Relaxed structures: Cd2SeSO8

Biaxial strain was applied to Cd2SeSO8 in the (001) plane. Positive strain is tensile. Indices refer to the conventional cell of the ordered crystal (Amm2). The atoms and the rest of the lattice relaxed, so that the only stress is the imposed one.

Cd2SeSO8 (Amm2), relaxed in PBE (VASP):
{"group": "Amm2", "cell": {"a": 7.356, "b": 5.56, "c": 8.53}, "sites": [["Cd", "4c", 0.2562, 0, 0.9957], ["O", "4c", 0.1941, 0, 0.2561], ["O", "4c", 0.3317, 0, 0.7378], ["O", "4d", 0, 0.2463, 0.4718], ["O", "4e", 0.5, 0.221, 0.5394], ["S", "2b", 0.5, 0, 0.6438], ["Se", "2a", 0, 0, 0.3546]]}

Cd2SeSO8 (Amm2), -1.6% biaxial strain in the (001) plane, relaxed in PBE (VASP):
{"group": "Amm2", "cell": {"a": 7.238, "b": 5.471, "c": 8.671}, "sites": [["Cd", "4c", 0.2565, 0, 0.9957], ["O", "4c", 0.1965, 0, 0.2545], ["O", "4c", 0.3294, 0, 0.7387], ["O", "4d", 0, 0.2468, 0.4698], ["O", "4e", 0.5, 0.223, 0.5423], ["S", "2b", 0.5, 0, 0.6464], ["Se", "2a", 0, 0, 0.3517]]}

Cd2SeSO8 (Amm2), -0.8% biaxial strain in the (001) plane, relaxed in PBE (VASP):
{"group": "Amm2", "cell": {"a": 7.297, "b": 5.516, "c": 8.599}, "sites": [["Cd", "4c", 0.2564, 0, 0.9957], ["O", "4c", 0.1953, 0, 0.2554], ["O", "4c", 0.3306, 0, 0.7382], ["O", "4d", 0, 0.2466, 0.4709], ["O", "4e", 0.5, 0.222, 0.5407], ["S", "2b", 0.5, 0, 0.645], ["Se", "2a", 0, 0, 0.3532]]}

Cd2SeSO8 (Amm2), +0.8% biaxial strain in the (001) plane, relaxed in PBE (VASP):
{"group": "Amm2", "cell": {"a": 7.415, "b": 5.605, "c": 8.466}, "sites": [["Cd", "4c", 0.2561, 0, 0.9956], ["O", "4c", 0.193, 0, 0.2566], ["O", "4c", 0.3328, 0, 0.7376], ["O", "4d", 0, 0.2459, 0.4726], ["O", "4e", 0.5, 0.2199, 0.5384], ["S", "2b", 0.5, 0, 0.6428], ["Se", "2a", 0, 0, 0.3557]]}

Cd2SeSO8 (Amm2), +1.6% biaxial strain in the (001) plane, relaxed in PBE (VASP):
{"group": "Amm2", "cell": {"a": 7.474, "b": 5.649, "c": 8.406}, "sites": [["Cd", "4c", 0.2559, 0, 0.9956], ["O", "4c", 0.1918, 0, 0.2569], ["O", "4c", 0.3339, 0, 0.7376], ["O", "4d", 0, 0.2453, 0.4731], ["O", "4e", 0.5, 0.2187, 0.5375], ["S", "2b", 0.5, 0, 0.642], ["Se", "2a", 0, 0, 0.3567]]}

Cd2SeSO8 (Amm2), +1.6% biaxial strain in the (001) plane, other dimensions held, relaxed in PBE (VASP):
{"group": "Amm2", "cell": {"a": 7.474, "b": 5.649, "c": 8.53}, "sites": [["Cd", "4c", 0.2557, 0, 0.9956], ["O", "4c", 0.1911, 0, 0.2534], ["O", "4c", 0.3342, 0, 0.7408], ["O", "4d", 0, 0.2448, 0.4683], ["O", "4e", 0.5, 0.2185, 0.5427], ["S", "2b", 0.5, 0, 0.646], ["Se", "2a", 0, 0, 0.3528]]}
